Orthorhombic HfPtCo2Ni2 from first principles

This crystal was modelled from HfPtNi4 (F-43m) by making a 1 + 1 superlattice of Ni and Co (001) planes.

Method
The geometry is from PBEsol (VASP, 450 eV cutoff) under symmetry constraints. Single-point runs followed with r2SCAN (GPAW). Values from the machine-learned potential SevenNet-0 follow a separate relaxation.

Computing times, on virtual CPUs of a shared Intel Xeon server
Method | k-points | One run
PBEsol (VASP) | 11×11×11 | not given
r2SCAN (GPAW) | 11×11×11 | 16 min on 8 CPUs
SevenNet-0 | n/a | under 1 s on 1 CPU
PBEsol+DMFT (w2dynamics) | 10×10×10 | not given
One run is the wall time to compute the 6-atom cell from scratch, at fixed geometry with those k-points, plus any analysis of its bands, orbitals and charges, which differs between methods. DMFT's k-points and times are for primitive cells, which can have fewer atoms, and one run covers its bands and all the iterations of its loop.

The density of states is a broadened average over interpolated bands, and can be 20% or more from the value at the Fermi level itself. Bulk HfPtCo2Ni2 (1 + 1 superlattice) was computed with parallel spins. At its relaxed geometry under PBEsol, one antiparallel start ends about 110 meV per magnetic atom higher, and no other order was tried.

Structure
The crystal is orthorhombic, Imm2 (No. 44), with a = 4.642 Å, b = 4.758 Å, c = 6.745 Å. Its sites are Co 4c (0.250, 0, 0.376); Ni 4d (0, 0.249, 0.623); Hf 2a (0, 0, 0.000); Pt 2b (0, 1/2, 0.252).

Stability
At 0 K, SevenNet-0 finds no imaginary vibration in a supercell of 48 atoms.

Properties
Property | Method and value
Formation energy (eV/atom) | PBEsol gives −0.429, SevenNet-0 gives −0.465
Spin moment per atom (μB) | PBEsol gives 0.54, r2SCAN gives 0.63
Volume per atom (Å³) | PBEsol gives 12.42, SevenNet-0 gives 12.84
Bulk modulus (GPa) | SevenNet-0 gives 189
Density of states within 0.4 eV of E_F (states/eV per atom) | PBEsol gives 1.25, r2SCAN gives 0.83

It has no band gap in PBEsol, and the states at the Fermi level are mainly Co d and Ni d. Dynamical mean-field theory (PBEsol+DMFT in w2dynamics; U = 7.3 eV and J = 0.88 eV on Co d; U = 8.5 eV and J = 0.93 eV on Ni d) describes the paramagnet at 600 K. Such results depend on U and J. The paramagnet is a Fermi liquid. It has a mass enhancement of 2.1 and unscreened d moments of up to 0.8 μB.